Computed properties of MgMn5Se6 (P-62m)

This crystal was built from MgSe (P63mc) by replacing 83.3% of the Mg by Ca in an ordered pattern, then replacing Ca by Mn.

VASP relaxed the cell in HSE06, with PBE PAW potentials (Mg, Mn_pv, Se), a 500 eV cutoff, Gaussian smearing of 0.1 eV, 25% exact exchange screened at 0.2 1/Å, and energies, forces and stresses corrected to twice the k-points along each axis by r2SCAN's change. A copy was also relaxed with r2SCAN (VASP).

Computing times, on virtual CPUs of a shared Intel Xeon server
Method | k-points | One run
HSE06 (VASP) | 3×2×2 | 6.7 min on 16 CPUs
r2SCAN (VASP) | 6×5×5 | 3.4 min on 16 CPUs
One run is the wall time to compute the 12-atom cell from scratch, at fixed geometry with those k-points, plus any analysis of its bands, orbitals and charges, which differs between methods. Semilocal runs correct the energies, forces and stresses of HSE06 (VASP) for a coarse k-mesh, and a single run's time leaves them out.

The formation energy's elemental references include antiferromagnetic fcc Mn. The HSE06 k-mesh is coarse, which can put its gap about 0.05 eV off. The spins were started parallel, and another order may lie lower.

The crystal is hexagonal (P-62m). Its primitive cell in extended XYZ format, in Å:
12
Lattice="0 0 5.6175 0 7.8061 0 -6.7603 -3.903 0" pbc="T T T"
Mn -0.002 2.601 5.276
Mn -4.505 2.601 5.276
Mn -2.253 -1.298 5.276
Mn -4.507 -2.602 2.467
Mn 0 5.204 2.467
Mg -2.253 1.301 2.467
Se -0.001 2.602 2.467
Se -4.506 2.602 2.467
Se -2.253 -1.3 2.467
Se -4.507 -2.602 5.276
Se -2.253 1.301 5.276
Se 0 5.204 5.276

Method | Band gap (eV) | Formation energy (eV/atom) | Spin moment per atom (μB) | Volume per atom (Å³)
HSE06 | 1.64 | −1.056 | 2.08 | 24.70
r2SCAN | 0.61 | −0.945 | 2.08 | 24.39

In HSE06 the conduction edge is mainly Mn s. In VASP, PBEsol gives a formation energy of −0.338 eV/atom (while in GPAW it gives −0.296 eV/atom). PBEsol in the program GPAW disagrees on the formation energy, giving −0.296 eV/atom. The machine-learned potential PET-OMat-S disagrees on the formation energy, giving −0.498 eV/atom.

At 0 K, the machine-learned potential PET-OMat-S finds no imaginary vibration in a supercell of 24 atoms.